Relaxed structures: Ga2Al4AsSb5

One point defect at a time was put into Ga2Al4AsSb5: Al vacancy (next to 4 Sb); Sb-on-Al antisite (next to 4 Sb); Sb vacancy (site 1 of 5). The perfect cell has 36 atoms. Its lattice was held, and the atoms relaxed.

Ga2Al4AsSb5 (C2), relaxed in r2SCAN:
{"group": "C2", "cell": {"a": 6.085, "b": 18.234, "c": 6.085, "beta": 90.03}, "sites": [["Al", "4c", 0.2384, 0.4213, 0.7365], ["Al", "4c", 0.2499, 0.7497, 0.7561], ["As", "2b", 0, 0.5004, 0.5], ["Ga", "4c", 0.241, 0.5793, 0.2611], ["Sb", "2a", 0, 0.3367, 0], ["Sb", "2a", 0, 0.6629, 0], ["Sb", "2a", 0, 0.9997, 0], ["Sb", "2b", 0, 0.1652, 0.5], ["Sb", "2b", 0, 0.8344, 0.5]]}

Ga2Al4AsSb5 (C2), relaxed in PBEsol:
{"group": "C2", "cell": {"a": 6.067, "b": 18.175, "c": 6.067, "beta": 90.01}, "sites": [["Al", "4c", 0.2385, 0.4214, 0.7361], ["Al", "4c", 0.2498, 0.7497, 0.7567], ["As", "2b", 0, 0.5007, 0.5], ["Ga", "4c", 0.2414, 0.5793, 0.2612], ["Sb", "2a", 0, 0.3368, 0], ["Sb", "2a", 0, 0.6626, 0], ["Sb", "2a", 0, 0.9996, 0], ["Sb", "2b", 0, 0.1653, 0.5], ["Sb", "2b", 0, 0.8342, 0.5]]}

A neutral Al vacancy (next to 4 Sb) in Ga2Al4AsSb5 (C2), 36-atom cell, relaxed in r2SCAN:
35
Lattice="6.0867 0 -6.0864 -3.0414 -9.117 -6.0844 -3.0414 9.117 -6.0844" pbc="T T T"
Sb 0.194 -3.055 -15.021
Al -1.546 -1.453 -13.777
Ga 1.578 1.475 -13.754
Sb 2.843 -3.038 -12.374
Sb 0.139 -6.066 -12.292
Sb -3.027 -2.982 -12.156
Sb -0.016 0.038 -12.165
Sb 3.051 9.088 -12.158
Sb 0.051 6.108 -12.122
Al -1.51 -4.636 -10.677
Ga 1.429 -7.674 -10.618
Al 1.589 -1.449 -10.624
Ga -1.574 1.506 -10.583
Al 1.636 4.581 -10.568
Al -4.472 -1.446 -10.518
Sb 3.02 -6.108 -9.153
Sb 0.002 -3.016 -9.14
As 3.042 -0.014 -9.146
As -3.027 0.058 -9.133
Sb 0.027 3.031 -9.101
As 0.004 9.097 -9.141
Sb -3.141 -6.042 -8.988
Ga -1.483 -7.688 -7.712
Al -1.634 -1.448 -7.706
Al 4.491 -1.449 -7.688
Ga 1.617 1.452 -7.656
Al 1.532 -4.56 -7.563
Al -1.537 4.566 -7.571
Sb -0.033 -6.136 -6.11
Sb -0.004 -0.018 -6.068
Sb -3.026 2.979 -6.052
Al -1.647 -4.554 -4.715
Al 1.589 -1.465 -4.479
Ga -1.541 1.463 -4.446
Sb -0.063 -3.05 -3.093

A neutral Al vacancy (next to 4 Sb) in Ga2Al4AsSb5 (C2), 36-atom cell, relaxed in PBEsol:
35
Lattice="6.0675 0 -6.0672 -3.0328 -9.0876 -6.0663 -3.0328 9.0876 -6.0663" pbc="T T T"
Sb 0.247 -3.117 -14.92
Al -1.529 -1.463 -13.766
Ga 1.57 1.463 -13.711
Sb 2.764 -3.105 -12.385
Sb 0.213 -5.971 -12.319
Sb -3.07 2.965 -12.152
Sb -3.009 -2.971 -12.119
Sb -0.019 0.023 -12.13
Sb 3.047 2.969 -12.098
Sb 0.054 6.093 -12.082
Ga 1.416 -7.628 -10.608
Al -1.501 -4.65 -10.649
Al 1.594 -1.467 -10.603
Al -4.475 -1.464 -10.471
Ga -1.57 1.49 -10.546
Al 1.637 4.58 -10.529
Sb 3.009 -6.089 -9.125
Sb -0.01 -3.009 -9.109
As -3.022 0.046 -9.099
As 3.028 -0.007 -9.124
Sb 0.031 3.022 -9.074
Sb -3.183 -5.961 -8.906
Ga -1.495 -7.649 -7.696
Al -1.645 -1.459 -7.652
Al 4.476 -1.437 -7.668
Ga 1.63 1.467 -7.622
Al -1.535 4.555 -7.55
Al 1.527 -4.544 -7.533
Sb -3.026 9.06 -6.051
Sb -0.003 0.002 -6.047
Al -1.655 -4.531 -4.71
Al 1.581 -1.451 -4.466
Ga -1.528 1.477 -4.417
Sb -0.07 -3.041 -3.092
As 3.036 0.001 -3.057

A neutral Sb-on-Al antisite (next to 4 Sb) in Ga2Al4AsSb5 (C2), 36-atom cell, spin-polarized, relaxed in r2SCAN:
36
Lattice="6.0867 0 -6.0864 -3.0414 -9.117 -6.0844 -3.0414 9.117 -6.0844" pbc="T T T"
Sb -0.003 3.013 -15.208
Ga 1.579 1.456 -13.757
Sb 1.522 -4.595 -13.661
Al -1.606 -1.423 -13.741
Sb -3.047 -2.975 -12.161
Sb 0.01 0.002 -12.164
Sb -3.045 2.976 -12.174
Al -1.514 -4.513 -10.685
Al 1.496 4.547 -10.722
Al -4.477 -1.373 -10.607
Ga -1.564 1.469 -10.585
Ga 1.483 -7.736 -10.515
Al 1.587 -1.389 -10.527
Sb 2.92 6.259 -9.285
Sb 0.008 -3.014 -9.133
As -3.039 0.032 -9.138
As 3.051 0.024 -9.109
Sb 0.011 3.026 -9.122
Sb -3.028 6.095 -9.102
As -0.005 9.086 -9.09
Ga -1.442 -7.694 -7.671
Al -1.58 -1.418 -7.73
Al 4.494 -1.436 -7.688
Ga 1.553 1.422 -7.68
Al 1.511 -4.564 -7.578
Al -1.511 4.55 -7.559
Sb 3.023 -2.977 -6.105
Sb 0.002 -0.044 -6.11
Sb 6.075 0.023 -6.104
Sb -3.036 2.97 -6.083
Sb -2.91 -2.841 -5.953
Sb 2.914 2.822 -5.928
Al -1.491 -4.579 -4.564
Al 1.593 -1.448 -4.474
Ga -1.595 1.382 -4.548
Sb 0.129 2.865 -3.204

A neutral Sb-on-Al antisite (next to 4 Sb) in Ga2Al4AsSb5 (C2), 36-atom cell, spin-polarized, relaxed in PBEsol:
36
Lattice="6.0675 0 -6.0672 -3.0328 -9.0876 -6.0663 -3.0328 9.0876 -6.0663" pbc="T T T"
Sb -0.004 3.013 -15.161
As -3.028 -0.029 -15.135
Al -1.587 -1.422 -13.696
Ga 1.566 1.447 -13.723
Sb 1.515 -4.641 -13.6
Sb -3.06 -2.947 -12.137
Sb 0.006 0.016 -12.134
Sb -3.031 2.961 -12.138
Al 1.507 4.519 -10.679
Al -1.51 -4.435 -10.647
Al -4.461 -1.359 -10.562
Ga -1.556 1.458 -10.553
Ga 1.478 -7.694 -10.482
Al 1.576 -1.37 -10.504
Sb 2.962 6.192 -9.214
Sb 0.031 -2.987 -9.088
As -3.033 0.049 -9.113
As 3.048 0.033 -9.088
Sb 0.004 3.018 -9.098
Al -1.592 -1.411 -7.723
Al 4.476 -1.433 -7.668
Ga 1.528 1.404 -7.671
Ga -1.428 -7.681 -7.638
Al 1.518 -4.549 -7.539
Al -1.517 4.534 -7.543
Sb 3.031 -2.965 -6.068
Sb -0.007 -0.054 -6.093
Sb 6.043 0.022 -6.081
Sb -3.03 2.953 -6.075
Sb -2.933 -2.851 -5.965
Sb 2.843 2.804 -5.883
Al -1.493 -4.568 -4.564
Al 1.589 -1.44 -4.458
Ga -1.585 1.385 -4.54
Sb 0.158 2.863 -3.215
Sb 0.006 -3.011 -3.02

A neutral Sb vacancy (site 1 of 5) in Ga2Al4AsSb5 (C2), 36-atom cell, spin-polarized, relaxed in r2SCAN:
35
Lattice="6.0867 0 -6.0864 -3.0414 -9.117 -6.0844 -3.0414 9.117 -6.0844" pbc="T T T"
Al -1.525 -1.354 -13.84
Ga 1.596 1.518 -13.747
Al 1.549 -4.609 -13.625
Sb -3.04 3.012 -12.169
Sb 0.009 0.033 -12.142
Al -2.025 -4.497 -11.129
Al 1.499 4.508 -10.716
Ga 1.452 -7.599 -10.594
Al 1.537 -1.512 -10.573
Ga -1.578 1.506 -10.553
Al -4.555 -1.354 -10.498
Sb -0.257 -3.101 -9.366
As 0.004 -9.081 -9.144
Sb 3.045 -6.059 -9.128
As 3.045 -0.123 -9.128
As -3.043 0.036 -9.111
Sb 0.046 3.005 -9.052
Sb 3.045 6.058 -9.128
Sb -2.781 6.016 -8.889
Ga -1.46 -7.611 -7.702
Al 1.398 -4.517 -7.693
Al -1.593 -1.473 -7.714
Al 4.552 -1.512 -7.683
Ga 1.629 1.361 -7.689
Al -1.014 4.62 -7.126
Sb 2.996 -3.011 -6.13
Sb 0.001 -0.059 -6.085
Sb -2.939 3.012 -6.071
Sb 2.941 3.012 -6.099
Sb -2.993 -3.011 -6.04
Al -1.396 -4.517 -4.477
Al 1.596 -1.473 -4.456
Ga -1.626 1.361 -4.481
Sb -0.044 3.005 -3.118
Sb -0.006 0.033 -0.029

A neutral Sb vacancy (site 1 of 5) in Ga2Al4AsSb5 (C2), 36-atom cell, spin-polarized, relaxed in PBEsol:
35
Lattice="6.0675 0 -6.0672 -3.0328 -9.0876 -6.0663 -3.0328 9.0876 -6.0663" pbc="T T T"
Al -1.57 -1.41 -13.744
Ga 1.588 1.497 -13.719
Al 1.54 -4.597 -13.574
Sb 0.003 0.027 -12.104
Sb -3.032 2.996 -12.133
Al -2.03 -4.433 -11.094
Al 1.496 4.49 -10.693
Ga 1.447 -7.591 -10.547
Al 1.531 -1.503 -10.533
Al -4.494 -1.41 -10.522
Ga -1.572 1.5 -10.515
Sb -0.261 -3.097 -9.34
As 0.002 -9.067 -9.1
Sb 3.034 -6.042 -9.1
As 3.034 -0.106 -9.1
As -3.034 0.021 -9.1
Sb 3.034 6.036 -9.1
Sb 0.042 3.011 -9.017
Sb -2.771 5.99 -8.86
Ga -1.46 -7.588 -7.684
Al 1.391 -4.502 -7.669
Al -1.584 -1.466 -7.69
Al 4.538 -1.503 -7.667
Ga 1.623 1.371 -7.661
Al -1.002 4.654 -7.105
Sb 2.983 -2.996 -6.116
Sb 0.001 -0.048 -6.067
Sb -2.918 3.011 -6.076
Sb 2.92 3.011 -6.057
Sb -2.982 -2.996 -6.017
Al -1.389 -4.502 -4.464
Ga -1.622 1.371 -4.473
Al 1.585 -1.466 -4.443
Sb -0.041 3.011 -3.116
Sb -0.002 0.027 -0.03
